Crystal record: SrV12Mn16 (I-42m)

The starting structure is that of CaMn28 (I-43m), with the Mn on one of its sites replaced by V, and Ca replaced by Sr.

VASP relaxed the atoms and the lattice in PBE, with PBE PAW potentials (V_pv, Mn_pv, Sr_sv), a 520 eV cutoff, Gaussian smearing of 0.1 eV and 4×4×4 k-points along the computed cell's own vectors. The spins are collinear and spin–orbit coupling is left out, so no moment has an orbital part. An atom's moment is the part within a sphere round it, so the atoms' moments needn't add up to the cell's. In a test, such moments on V to Ni lay typically 0.2 to 0.4 μB from measured ordered moments. In a test, a search of spin orders like the one below ended with antiparallel spins for three in four known antiferromagnets, and with parallel ones for seven in eight ferromagnets.

Computing times, on virtual CPUs of a shared Intel Xeon server
Method | k-points | Work | Runs | Total CPU time
PBE (VASP) | 4×4×4 | 1 cell of 29 atoms, relaxed | 8 | 15 h
A total includes any relaxation, mostly from another method's geometry, and further runs for band edges, spin states, other properties or references, whose cells and meshes can differ.

The relaxed crystal lies within 0.1 Å of the higher symmetry I-43m. In a test of crystals so near a higher symmetry, about one in twenty had stopped over 1 meV per atom short of its minimum. The PBE formation energy is against the pure elements, each relaxed by the same method, and has no fitted corrections. In a test on known compounds, such values lay typically 0.05 eV per atom from measured enthalpies, and over 0.18 in one case of ten.

The crystal is tetragonal (I-42m). Its 29-atom cell in extended XYZ format, in Å:
29
Lattice="-4.5535 4.5535 4.5448 4.5535 -4.5535 4.5448 4.5535 4.5535 -4.5448" pbc="T T T"
V 1.293 -1.293 4.781
V -0.263 3.264 3.255
V 5.843 0.263 3.255
V -1.293 1.293 4.781
V 0.263 5.843 3.255
V 3.264 -0.263 3.255
V 3.261 3.261 -0.236
V 4.817 -1.289 1.29
V -1.289 4.817 1.29
V 1.293 1.293 4.308
V 4.291 1.289 1.29
V 1.289 4.291 1.29
Mn 1.734 -1.734 7.32
Mn -1.734 1.734 7.32
Mn 2.82 2.82 -2.775
Mn 1.734 1.734 1.77
Mn -0.861 0.861 2.668
Mn 6.424 0.828 0.833
Mn -0.828 2.684 0.833
Mn 0.861 -0.861 2.668
Mn 2.684 -0.828 0.833
Mn 0.828 6.424 0.833
Mn 0.861 0.861 6.421
Mn -1.87 5.382 3.712
Mn 5.382 -1.87 3.712
Mn 3.692 3.692 1.877
Mn 1.87 3.725 3.712
Mn 3.725 1.87 3.712
Sr 0 0 0

Spin moments in μB, in the same order of atoms:
PBE: −0.22 −0.02 −0.02 −0.22 −0.02 −0.02 0.22 0.02 0.02 0.22 0.02 0.02 3.07 3.07 −3.07 −3.07 0.52 0.30 0.30 0.52 0.30 0.30 −0.52 −0.30 −0.30 −0.52 −0.30 −0.30 0.00

Net spin moment of the 29-atom cell: PBE gives 0.00 μB
Formation energy: PBE gives 0.096 eV/atom
Volume: PBE gives 13.00 Å³ per atom

In PBE the state given has antiparallel spins that cancel, and no gap or one of under 0.1 eV. Its spins started with sizes of 4 μB on some of the Mn. The crystal was first relaxed from a start with parallel spins, and two other patterns of signs were then tried at that geometry. The lower lay 4 meV per atom of Mn below the first state, so it was relaxed in its turn and is the one given. The first had antiparallel spins that don't cancel, with a net moment of 13.49 μB for this cell. So small a difference leaves the true order open. The relaxation kept the symmetry of the atoms and their starting spins. Any distortions of under 0.02 Å were then averaged out. The crystal started in the space group I-43m and ended in I-42m. That change may belong to this one state at 0 K, and need not be seen in a sample.

As the formation energy is positive, the crystal is unstable against its elements in this method.